Relaxed structures: Sn2SiGe3

One point defect at a time was put into Sn2SiGe3: Ge vacancy (next to 1 Ge and 3 Si); Ge interstitial. The perfect cell has 24 atoms. Its lattice was held, and the atoms relaxed.

Sn2SiGe3 (P3m1), relaxed in PBEsol (VASP):
{"group": "P3m1", "cell": {"a": 4.187, "c": 10.299}, "sites": [["Ge", "1b", "1/3", "2/3", 0.1668], ["Ge", "1c", "2/3", "1/3", 0.5806], ["Ge", "1c", "2/3", "1/3", 0.8194], ["Si", "1a", 0, 0, 0.512], ["Sn", "1a", 0, 0, 0.2597], ["Sn", "1b", "1/3", "2/3", 0.9115]]}

A neutral Ge vacancy (next to 1 Ge and 3 Si) in Sn2SiGe3 (P3m1), 24-atom cell, relaxed in PBEsol (VASP):
{"group": "P3m1", "cell": {"a": 8.373, "c": 10.299}, "sites": [["Ge", "1a", 0, 0, 0.6117], ["Ge", "1b", "1/3", "2/3", 0.1823], ["Ge", "3d", 0.0006, 0.5003, 0.5935], ["Ge", "3d", 0.3295, 0.1648, 0.1682], ["Ge", "3d", 0.5034, 0.0068, 0.8347], ["Si", "1c", "2/3", "1/3", 0.5192], ["Si", "3d", 0.1651, 0.3302, 0.5294], ["Sn", "1b", "1/3", "2/3", 0.9214], ["Sn", "1c", "2/3", "1/3", 0.2618], ["Sn", "3d", 0.1639, 0.3279, 0.2736], ["Sn", "3d", 0.2873, 0.1436, 0.9083]]}

A neutral Ge interstitial in Sn2SiGe3 (P3m1), 24-atom cell, relaxed in PBEsol (VASP):
25
Lattice="4.1866 -7.2515 0 -8.3733 0 0 0 0 -10.2986" pbc="T T T"
Sn -2.69 -3.808 -9.886
Ge -4.381 -6.376 -9.816
Sn -6.444 -1.36 -9.404
Sn 0.203 -5.014 -9.276
Sn -2.414 -0.735 -9.174
Ge -0.325 -2.445 -8.499
Ge -2.12 -6.159 -8.438
Ge 2.674 -5.002 -8.228
Ge -4.563 -2.757 -8.226
Ge -2.187 -6.011 -5.971
Ge 2.13 -5.926 -5.962
Ge -0.027 -2.428 -6.032
Ge -4.257 -2.336 -5.841
Si -0.018 -7.144 -5.338
Si -2.142 -3.581 -5.323
Si -0.059 -0.031 -5.312
Si 2.051 -3.575 -5.137
Sn -2.18 -3.725 -2.733
Sn -0.107 -0.163 -2.734
Sn -4.144 -0.013 -2.728
Sn 1.992 -3.626 -2.548
Ge -4.302 -4.993 -1.713
Ge -6.284 -1.167 -1.731
Ge -0.088 -4.901 -1.635
Ge -2.185 -1.324 -1.583
